Relaxed structures: La2ZnTi3O10

In La2ZnTi3O10, every Ti atom was replaced by Zr or Mo. Each began in the structure of La2ZnTi3O10, and the atoms and the lattice relaxed within its symmetry.

La2ZnMo3O10 (I-4m2), held on the lattice of La2ZnTi3O10, relaxed in PBE (VASP):
{"group": "I-4m2", "cell": {"a": 3.841, "c": 27.404}, "sites": [["La", "4e", 0, 0, 0.4201], ["Mo", "2a", 0, 0, 0], ["Mo", "4e", 0, 0, 0.1536], ["O", "4e", 0, 0, 0.0753], ["O", "4e", 0, 0, 0.2226], ["O", "4f", 0, 0.5, 0.0007], ["O", "4f", 0, 0.5, 0.1499], ["O", "4f", 0, 0.5, 0.6402], ["Zn", "2c", 0, 0.5, 0.25]]}
